Magnetic moments of Ca2Eu2Ni3B5 (C2/m)

The starting structure is that of Ca4Ni3C5 (C2/m), with the Ca on one of its sites replaced by Eu, and C replaced by B.

Method
VASP relaxed the atoms and the lattice in PBE+U, with PBE PAW potentials (B, Ca_pv, Ni_pv, Eu), a 520 eV cutoff, Gaussian smearing of 0.1 eV, U = 6 eV on Eu f and 7×7×3 k-points along the computed cell's own vectors. The spins are collinear and spin–orbit coupling is left out, so no moment has an orbital part. An atom's moment is the part within a sphere round it, so the atoms' moments needn't add up to the cell's.

Computing times, on virtual CPUs of a shared Intel Xeon server
Method | k-points | Work | Runs | Total CPU time
PBE+U (VASP) | 7×7×3 | 1 cell of 12 atoms, relaxed | 31 | 95 h
A total includes any relaxation, mostly from another method's geometry, and further runs for band edges, spin states, other properties or references, whose cells and meshes can differ.

The PBE+U formation energy is against the pure elements, each relaxed by the same method, and has no fitted corrections. In a test on known compounds, such values lay typically 0.05 eV per atom from measured enthalpies, and over 0.18 in one case of ten.

Structure
The crystal is monoclinic (C2/m). Its 12-atom cell in fractional coordinates:
a, b, c = 6.392, 6.392, 10.426 Å; α, β, γ = 114.18°, 114.18°, 35.18°
B 0.6015 0.6015 0.7019
B 0.5 0.5 0
B 0.314 0.314 0.375
B 0.686 0.686 0.625
B 0.3985 0.3985 0.2981
Ca 0.2587 0.2587 0.8368
Ca 0.7413 0.7413 0.1632
Ni 0.4469 0.4469 0.1451
Ni 0 0 0
Ni 0.5531 0.5531 0.8549
Eu 0.9082 0.9082 0.5976
Eu 0.0918 0.0918 0.4024

Spin moments in μB, in the same order of atoms:
PBE+U: −0.04 0.00 −0.06 −0.06 −0.04 −0.01 −0.01 −0.06 −0.03 −0.06 6.66 6.66

Results
Property | Method and value
Net spin moment of the 12-atom cell | PBE+U gives 13.57 μB
Formation energy | PBE+U gives 0.137 eV/atom
Volume | PBE+U gives 18.47 Å³ per atom

In PBE+U the state given has parallel spins, and no gap or one of under 0.1 eV. Its spins started with sizes of 1.5 μB on Ni and 7 μB on Eu. The crystal was first relaxed from a start with the spin of Eu opposed to those of the 3d metals, and one other pattern of signs was then tried at that geometry. That ended with much the same moments as the first. An order that wasn't tried may lie lower. The relaxation kept the symmetry of the atoms and their starting spins. Any distortions of under 0.02 Å were then averaged out.

As the formation energy is positive, the crystal is unstable against its elements in this method.